Relaxed structures: C12H6N2O2S2

Hydrostatic pressure was applied to C12H6N2O2S2. The atoms and the lattice relaxed at each pressure.

C12H6N2O2S2 (P21/c), relaxed in r2SCAN+D3(BJ):
{"group": "P2_1/c", "cell": {"a": 8.196, "b": 4.698, "c": 15.442, "beta": 114.93}, "sites": [["C", "4e", 0.0028, 0.5726, 0.3759], ["C", "4e", 0.042, 0.0842, 0.0393], ["C", "4e", 0.1791, 0.2072, 0.5632], ["C", "4e", 0.2122, 0.0973, 0.6529], ["C", "4e", 0.3442, 0.6151, 0.1856], ["C", "4e", 0.4134, 0.6607, 0.1192], ["H", "4e", 0.0998, 0.1856, 0.7532], ["H", "4e", 0.388, 0.7287, 0.2525], ["H", "4e", 0.4831, 0.19, 0.876], ["N", "4e", 0.1037, 0.2324, 0.6891], ["O", "4e", 0.1139, 0.0852, 0.8661], ["S", "4e", 0.3165, 0.0464, 0.519]]}

C12H6N2O2S2 (P21/c), relaxed in rVV10:
{"group": "P2_1/c", "cell": {"a": 8.151, "b": 4.678, "c": 15.562, "beta": 114.49}, "sites": [["C", "4e", 0.0045, 0.5694, 0.3762], ["C", "4e", 0.0416, 0.084, 0.0395], ["C", "4e", 0.18, 0.206, 0.5636], ["C", "4e", 0.2131, 0.097, 0.6531], ["C", "4e", 0.3464, 0.617, 0.1858], ["C", "4e", 0.417, 0.6651, 0.1198], ["H", "4e", 0.1, 0.1902, 0.7537], ["H", "4e", 0.39, 0.7303, 0.2527], ["H", "4e", 0.4781, 0.1842, 0.8754], ["N", "4e", 0.103, 0.235, 0.6891], ["O", "4e", 0.1177, 0.0917, 0.8665], ["S", "4e", 0.3191, 0.0423, 0.5189]]}

C12H6N2O2S2 (P21/c), at 2 GPa, relaxed in r2SCAN+D3(BJ):
{"group": "P2_1/c", "cell": {"a": 7.822, "b": 4.533, "c": 15.289, "beta": 115.5}, "sites": [["C", "4e", 0.0121, 0.5762, 0.3773], ["C", "4e", 0.0407, 0.0881, 0.0397], ["C", "4e", 0.183, 0.1941, 0.5657], ["C", "4e", 0.2119, 0.078, 0.6553], ["C", "4e", 0.3482, 0.6455, 0.1893], ["C", "4e", 0.4258, 0.6902, 0.1245], ["H", "4e", 0.0969, 0.1807, 0.7558], ["H", "4e", 0.3897, 0.7346, 0.7563], ["H", "4e", 0.465, 0.1551, 0.8697], ["N", "4e", 0.0954, 0.2193, 0.6891], ["O", "4e", 0.13, 0.0898, 0.8697], ["S", "4e", 0.3296, 0.0287, 0.5238]]}

C12H6N2O2S2 (P21/c), at 4 GPa, relaxed in r2SCAN+D3(BJ):
{"group": "P2_1/c", "cell": {"a": 7.563, "b": 4.485, "c": 15.156, "beta": 116.47}, "sites": [["C", "4e", 0.024, 0.5804, 0.3795], ["C", "4e", 0.0384, 0.0907, 0.0401], ["C", "4e", 0.1842, 0.1866, 0.5688], ["C", "4e", 0.2069, 0.065, 0.6575], ["C", "4e", 0.3446, 0.6664, 0.1929], ["C", "4e", 0.4309, 0.7089, 0.1304], ["H", "4e", 0.0893, 0.1798, 0.7572], ["H", "4e", 0.3814, 0.7074, 0.7593], ["H", "4e", 0.4571, 0.1321, 0.8629], ["N", "4e", 0.0819, 0.208, 0.6883], ["O", "4e", 0.147, 0.0901, 0.8742], ["S", "4e", 0.3385, 0.0201, 0.5297]]}

C12H6N2O2S2 (P21/c), at 4 GPa, relaxed in rVV10:
{"group": "P2_1/c", "cell": {"a": 7.552, "b": 4.494, "c": 15.275, "beta": 116.31}, "sites": [["C", "4e", 0.0278, 0.5792, 0.3805], ["C", "4e", 0.0372, 0.0905, 0.0402], ["C", "4e", 0.1841, 0.1868, 0.5696], ["C", "4e", 0.2052, 0.0644, 0.6575], ["C", "4e", 0.3435, 0.6678, 0.1931], ["C", "4e", 0.4323, 0.711, 0.1316], ["H", "4e", 0.0872, 0.1839, 0.7571], ["H", "4e", 0.3785, 0.7051, 0.7591], ["H", "4e", 0.4549, 0.1292, 0.8617], ["N", "4e", 0.0779, 0.2082, 0.6876], ["O", "4e", 0.1526, 0.0936, 0.8754], ["S", "4e", 0.341, 0.0202, 0.5308]]}

C12H6N2O2S2 (P21/c), at 6 GPa, relaxed in r2SCAN+D3(BJ):
{"group": "P2_1/c", "cell": {"a": 7.329, "b": 4.446, "c": 15.066, "beta": 116.98}, "sites": [["C", "4e", 0.0354, 0.0915, 0.0405], ["C", "4e", 0.0368, 0.5787, 0.3821], ["C", "4e", 0.1843, 0.1814, 0.5721], ["C", "4e", 0.1996, 0.0578, 0.6597], ["C", "4e", 0.3382, 0.6804, 0.1965], ["C", "4e", 0.4326, 0.7241, 0.1364], ["H", "4e", 0.0798, 0.1898, 0.7578], ["H", "4e", 0.3702, 0.6897, 0.7623], ["H", "4e", 0.4535, 0.1123, 0.8562], ["N", "4e", 0.0666, 0.2047, 0.6872], ["O", "4e", 0.1643, 0.0966, 0.8789], ["S", "4e", 0.3462, 0.011, 0.5362]]}

C12H6N2O2S2 (P21/c), at 6 GPa, relaxed in rVV10:
{"group": "P2_1/c", "cell": {"a": 7.317, "b": 4.469, "c": 15.16, "beta": 116.9}, "sites": [["C", "4e", 0.034, 0.0916, 0.0405], ["C", "4e", 0.0416, 0.5787, 0.3833], ["C", "4e", 0.1838, 0.1818, 0.5729], ["C", "4e", 0.1971, 0.0572, 0.6598], ["C", "4e", 0.3361, 0.6815, 0.1969], ["C", "4e", 0.4338, 0.7249, 0.1379], ["H", "4e", 0.0767, 0.1941, 0.7576], ["H", "4e", 0.3657, 0.6874, 0.7622], ["H", "4e", 0.4518, 0.1107, 0.8548], ["N", "4e", 0.0612, 0.2037, 0.6864], ["O", "4e", 0.1706, 0.0989, 0.8804], ["S", "4e", 0.3492, 0.0121, 0.5376]]}
